Computed properties of Mg4ZnCd3Al4 (P-43m)

This crystal was derived from MgZnIn (F-43m) by replacing 75% of the Zn by Cd in an ordered pattern, then replacing In by Al.

How was it computed?
Structure relaxed by r2SCAN in our DFT code. Relaxed separately: PBEsol (our DFT code) and the machine-learned potential PET-OMAD-S.

Computing times, on virtual CPUs of a shared Intel Xeon server
Method | k-points | One run
r2SCAN (our DFT code) | 5×5×5 | 57 s on 1 CPU
PBEsol (our DFT code) | 5×5×5 | 43 s on 1 CPU
r2SCAN+SOC (our DFT code) | 5×5×5 | 72 s on 2 CPUs
MS-PBEl (VASP) | 5×5×5 | not given
HSEsol (our DFT code) | 5×5×5 | 78 s on 6 CPUs
HSE06 (our DFT code) | 5×5×5 | 77 s on 6 CPUs
PET-OMAD-S | n/a | under 1 s on 1 CPU
One run is the wall time to compute the 12-atom cell from scratch, at fixed geometry with those k-points, plus any analysis of its bands, orbitals and charges, which differs between methods.

The density of states is a broadened average over interpolated bands, and can be 20% or more from the value at the Fermi level itself.

Where are the atoms?
The crystal is cubic (P-43m). Its primitive cell in extended XYZ format, in Å:
12
Lattice="0 6.3719 0 0 0 6.3719 6.3719 0 0" pbc="T T T"
Mg 6.316 0.056 0.056
Mg 3.242 0.056 3.13
Mg 3.242 3.13 0.056
Mg 6.316 3.13 3.13
Cd 4.779 4.779 4.779
Cd 1.593 4.779 1.593
Cd 1.593 1.593 4.779
Zn 4.779 1.593 1.593
Al 3.25 3.121 3.121
Al 6.307 3.121 0.065
Al 6.307 0.065 3.121
Al 3.25 0.065 0.065

What does the calculation predict?
Property | Method and value
Formation energy (eV/atom) | r2SCAN gives 0.065, PBEsol gives 0.077, PET-OMAD-S gives 0.079
Volume per atom (Å³) | r2SCAN gives 21.56, PBEsol gives 21.32, PET-OMAD-S gives 21.43
Bulk modulus (GPa) | PBEsol gives 53, PET-OMAD-S gives 52
Density of states within 0.4 eV of E_F (states/eV per atom) | r2SCAN gives 0.34, PBEsol gives 0.36
Highest phonon at Γ (cm⁻¹) | r2SCAN gives 255, PBEsol gives 255, PET-OMAD-S gives 252

It has no band gap in r2SCAN. It has none in HSEsol or HSE06 either.

What is known of its stability?
At 0 K, r2SCAN finds no imaginary vibration at the zone centre. In r2SCAN it is unstable against its elements.